SrCo2Si2O7 (Pmn21)

The starting structure is that of BaBe2Si2O7 (Pmn21), with Be replaced by Co, and Ba replaced by Sr.

VASP relaxed the atoms and the lattice in PBE+U, with PBE PAW potentials (O, Si, Co, Sr_sv), a 520 eV cutoff, Gaussian smearing of 0.05 eV, U = 3.32 eV on Co d and 2×5×5 k-points along the computed cell's own vectors. r2SCAN was run once at that geometry, with no U, from the same starting spins. The spins are collinear and spin–orbit coupling is left out, so no moment has an orbital part. An atom's moment is the part within a sphere round it, so the atoms' moments needn't add up to the cell's. In a test, such moments on V to Ni lay typically 0.2 to 0.4 μB from measured ordered moments. In a test, a search of spin orders like the one below ended with antiparallel spins for three in four known antiferromagnets, and with parallel ones for seven in eight ferromagnets.

Computing times, on virtual CPUs of a shared Intel Xeon server
Method | k-points | Work | Runs | Total CPU time
PBE+U (VASP) | 2×5×5 | 1 cell of 24 atoms, relaxed | 8 | 4.4 h
r2SCAN (VASP) | 2×5×5 | 1 cell of 24 atoms, fixed geometry | 1 | 64 min
A total includes any relaxation, mostly from another method's geometry, and further runs for band edges, spin states, other properties or references, whose cells and meshes can differ.

The PBE+U formation energy is against the pure elements, each relaxed by the same method but with no U on Co. It includes the fitted corrections of Wang et al. (2021) that the Materials Project uses: −0.687 eV for each O and −1.638 eV for each Co. In a test on known compounds, such values lay typically 0.05 eV per atom from measured enthalpies, and over 0.18 in one case of ten. It doesn't show whether the crystal is stable against other compounds.

The crystal is orthorhombic (Pmn21). Its 24-atom cell in fractional coordinates:
a, b, c = 13.136, 5.031, 4.978 Å; α, β, γ = 90°, 90°, 90°
O 0 0.8006 0.4159
O 0.5 0.1994 0.9159
O 0.6153 0.2578 0.3529
O 0.8847 0.7422 0.8529
O 0.3847 0.2578 0.3529
O 0.1153 0.7422 0.8529
O 0.6169 0.6312 0.9468
O 0.8831 0.3688 0.4468
O 0.1169 0.3688 0.4468
O 0.3831 0.6312 0.9468
O 0.7941 0.8429 0.3829
O 0.7059 0.1571 0.8829
O 0.2941 0.1571 0.8829
O 0.2059 0.8429 0.3829
Si 0.3879 0.3171 0.0308
Si 0.1121 0.6829 0.5308
Si 0.8879 0.6829 0.5308
Si 0.6121 0.3171 0.0308
Co 0.2492 0.2018 0.5077
Co 0.2508 0.7982 0.0077
Co 0.7508 0.2018 0.5077
Co 0.7492 0.7982 0.0077
Sr 0 0.1674 0.0723
Sr 0.5 0.8326 0.5723

Spin moments in μB, in the same order of atoms:
PBE+U: 0.00 0.00 −0.04 0.04 0.04 −0.04 0.04 −0.04 0.04 −0.04 0.00 0.00 0.00 0.00 0.00 0.00 0.00 0.00 2.69 −2.69 −2.69 2.69 0.00 0.00
r2SCAN: 0.00 0.00 −0.06 0.06 0.06 −0.06 0.06 −0.06 0.06 −0.06 0.00 0.00 0.00 0.00 0.00 0.00 0.00 0.00 2.63 −2.63 −2.63 2.63 0.00 0.00

Property | Method and value
Net spin moment of the 24-atom cell | PBE+U gives 0.00 μB, r2SCAN gives 0.00 μB
Formation energy | PBE+U gives −2.649 eV/atom
Volume | PBE+U gives 13.71 Å³ per atom

In PBE+U the state given has antiparallel spins that cancel, and a gap at the computed k-points. Its spins started with sizes of 4 μB on Co. The crystal was first relaxed from a start with parallel spins, and two other patterns of signs were then tried at that geometry. The lower lay 4 meV per atom of Co below the first state, so it was relaxed in its turn and is the one given. The first had parallel spins, with a net moment of 12.00 μB for this cell. So small a difference leaves the true order open. The relaxation kept the symmetry of the atoms and their starting spins. Any distortions of under 0.02 Å were then averaged out.